Relaxed structures: VO

In VO, every O atom was replaced by H, C or N. Each began in the structure of VO, and the atoms and the lattice relaxed within its symmetry.

VO (Fm-3m), relaxed in PBEsol (VASP):
{"group": "Fm-3m", "cell": {"a": 4.131}, "sites": [["O", "4b", 0, 0, 0.5], ["V", "4a", 0, 0, 0]]}

VO (Fm-3m), relaxed in PBE (Quantum ESPRESSO):
{"group": "Fm-3m", "cell": {"a": 4.18}, "sites": [["O", "4b", 0, 0, 0.5], ["V", "4a", 0, 0, 0]]}

VO (Fm-3m), relaxed in r2SCAN (VASP):
{"group": "Fm-3m", "cell": {"a": 4.171}, "sites": [["O", "4b", 0, 0, 0.5], ["V", "4a", 0, 0, 0]]}

VH (Fm-3m), unstable to distortion according to a learned potential, relaxed in PBEsol (VASP):
{"group": "Fm-3m", "cell": {"a": 3.903}, "sites": [["H", "4b", 0, 0, 0.5], ["V", "4a", 0, 0, 0]]}

VN (Fm-3m), held on the lattice of VO, spin-polarized, relaxed in PBEsol (VASP):
{"group": "Fm-3m", "cell": {"a": 4.131}, "sites": [["N", "4b", 0, 0, 0.5], ["V", "4a", 0, 0, 0]]}

VN (Fm-3m), held on the lattice of VO, spin-polarized, relaxed in PBE (CP2K):
{"group": "Fm-3m", "cell": {"a": 4.194}, "sites": [["N", "4b", 0, 0, 0.5], ["V", "4a", 0, 0, 0]]}
